NaNiAlF6 (P321)

The starting structure is that of LiMgAlF6 (P321), with Mg replaced by Ni, and Li replaced by Na.

VASP relaxed the atoms and the lattice in PBE+U, with PBE PAW potentials (F, Na_pv, Al, Ni_pv), a 520 eV cutoff, Gaussian smearing of 0.05 eV, U = 6.2 eV on Ni d and 3×3×5 k-points along the computed cell's own vectors. r2SCAN was run once at that geometry, with no U, from the same starting spins. The spins are collinear and spin–orbit coupling is left out, so no moment has an orbital part. An atom's moment is the part within a sphere round it, so the atoms' moments needn't add up to the cell's. In a test, such moments on V to Ni lay typically 0.2 to 0.4 μB from measured ordered moments. In a test, a search of spin orders like the one below ended with antiparallel spins for three in four known antiferromagnets, and with parallel ones for seven in eight ferromagnets.

Computing times, on virtual CPUs of a shared Intel Xeon server
Method | k-points | Work | Runs | Total CPU time
PBE+U (VASP) | 3×3×5 | 1 cell of 27 atoms, relaxed | 3 | 1.8 h
r2SCAN (VASP) | 3×3×5 | 1 cell of 27 atoms, fixed geometry | 1 | 1.7 h
A total includes any relaxation, mostly from another method's geometry, and further runs for band edges, spin states, other properties or references, whose cells and meshes can differ.

The PBE+U formation energy is against the pure elements, each relaxed by the same method but with no U on Ni. It includes the fitted corrections of Wang et al. (2021) that the Materials Project uses: −0.462 eV for each F and −2.541 eV for each Ni. In a test on known compounds, such values lay typically 0.05 eV per atom from measured enthalpies, and over 0.18 in one case of ten. It doesn't show whether the crystal is stable against other compounds.

Property | Method and value
Net spin moment of the 27-atom cell | PBE+U gives 6.00 μB, r2SCAN gives 6.00 μB
Formation energy | PBE+U gives −3.167 eV/atom
Volume | PBE+U gives 11.56 Å³ per atom

In PBE+U the state given has parallel spins, and a gap at the computed k-points. Its spins started with sizes of 3 μB on Ni. The crystal was first relaxed from a start with parallel spins, and one other pattern of signs was then tried at that geometry. The first state is the one given. The other had antiparallel spins that don't cancel, with a net moment of 2.00 μB for this cell, and lay within 1 meV per atom of Ni of it, above or below. So small a difference leaves the true order open. The relaxation kept the symmetry of the atoms and their starting spins. Any distortions of under 0.02 Å were then averaged out.

The crystal is trigonal (P321). Its 27-atom cell in JSON:
{"lattice_angstrom": [[8.7648, 0.0, 0.0], [-4.3824, 7.5905, 0.0], [0.0, 0.0, 4.6905]], "species": ["F", "F", "F", "F", "F", "F", "F", "F", "F", "F", "F", "F", "F", "F", "F", "F", "F", "F", "Na", "Na", "Na", "Al", "Al", "Al", "Ni", "Ni", "Ni"], "fractional": [[0.0823, 0.2017, 0.2118], [0.1194, 0.9177, 0.2118], [0.7983, 0.8806, 0.2118], [0.8806, 0.7983, 0.7882], [0.9177, 0.1194, 0.7882], [0.2017, 0.0823, 0.7882], [0.4372, 0.8647, 0.2615], [0.4274, 0.5628, 0.2615], [0.1353, 0.5726, 0.2615], [0.5726, 0.1353, 0.7385], [0.5628, 0.4274, 0.7385], [0.8647, 0.4372, 0.7385], [0.2112, 0.4707, 0.7192], [0.2595, 0.7888, 0.7192], [0.5293, 0.7405, 0.7192], [0.7405, 0.5293, 0.2808], [0.7888, 0.2595, 0.2808], [0.4707, 0.2112, 0.2808], [0.3021, 0.3021, 0.5], [0.0, 0.6979, 0.5], [0.6979, 0.0, 0.5], [0.0, 0.0, 0.0], [0.3333, 0.6667, 0.4913], [0.6667, 0.3333, 0.5087], [0.6424, 0.6424, 0.0], [0.0, 0.3576, 0.0], [0.3576, 0.0, 0.0]]}

Spin moments in μB, in the same order of atoms:
PBE+U: 0.02 0.02 0.02 0.02 0.02 0.02 0.02 0.02 0.02 0.02 0.02 0.02 0.02 0.02 0.02 0.02 0.02 0.02 0.00 0.00 0.00 0.00 0.00 0.00 1.86 1.86 1.86
r2SCAN: 0.03 0.03 0.03 0.03 0.03 0.03 0.03 0.03 0.03 0.03 0.03 0.03 0.03 0.03 0.03 0.03 0.03 0.03 0.00 0.00 0.00 0.00 0.01 0.01 1.80 1.80 1.80